Crystal record: CeAu4ZnGa (P4/nmm)

CeAu4ZnGa was modelled from CeAu4Zn2 (I4/mmm) by replacing 50% of the Zn by Ga in an ordered pattern, then rearranging the Ga and Zn atoms into a pattern of space group P4/nmm.

How was it computed?
The geometry is from PBEsol (GPAW, 550 eV cutoff) under symmetry constraints. Values from the machine-learned potential PET-OMat-S follow a separate relaxation.

Computing times, on virtual CPUs of a shared AMD EPYC server
Method | k-points | One run
PBEsol (GPAW) | 6×5×5 | 2.9 min on 8 CPUs
PET-OMat-S | n/a | under 1 s on 1 CPU
One run is the wall time to compute the 14-atom cell from scratch, at fixed geometry with those k-points, plus any analysis of its bands, orbitals and charges, which differs between methods.

A machine-learned potential finds that this structure, once disturbed, distorts and gains at least 10 meV per atom. The density of states is a broadened average over interpolated bands, and can be 20% or more from the value at the Fermi level itself. The spins were started parallel, and another order may lie lower. The k-mesh alone can make changes of about 3% in the density of states, so its trend here is hardly resolved.

Where are the atoms?
The crystal is tetragonal (P4/nmm). Its primitive cell in POSCAR format:
CeAu4ZnGa
1.0
0 0 5.3225
-6.944 0 0
0 -6.944 0
Ga Zn Ce Au
2 2 2 8
Direct
0.25 0 0.5
0.25 0.5 0
0.75 0.5 0
0.75 0 0.5
0.9973 0 0
0.5027 0.5 0.5
0.9989 0.6989 0.6989
0.5011 0.1989 0.1989
0.5011 0.8011 0.8011
0.9989 0.3011 0.3011
0.5011 0.8011 0.1989
0.9989 0.3011 0.6989
0.5011 0.1989 0.8011
0.9989 0.6989 0.3011

What is known of its stability?
At 0 K, PET-OMat-S finds it unstable against strain.

What does the calculation predict?
Method | Formation energy (eV/atom) | Spin moment per atom (μB) | Volume per atom (Å³) | Density of states within 0.4 eV of E_F (states/eV per atom)
PBEsol | −0.478 | 0.07 | 18.33 | 1.58
PET-OMat-S | −0.474 | n/a | 19.77 | n/a

It has no band gap in PBEsol, and the states at the Fermi level are mainly Ce f. PBEsol in our DFT code has no result, as its electronic state failed the program's own checks. LDA in our DFT code has no result, as its electronic state failed the program's own checks.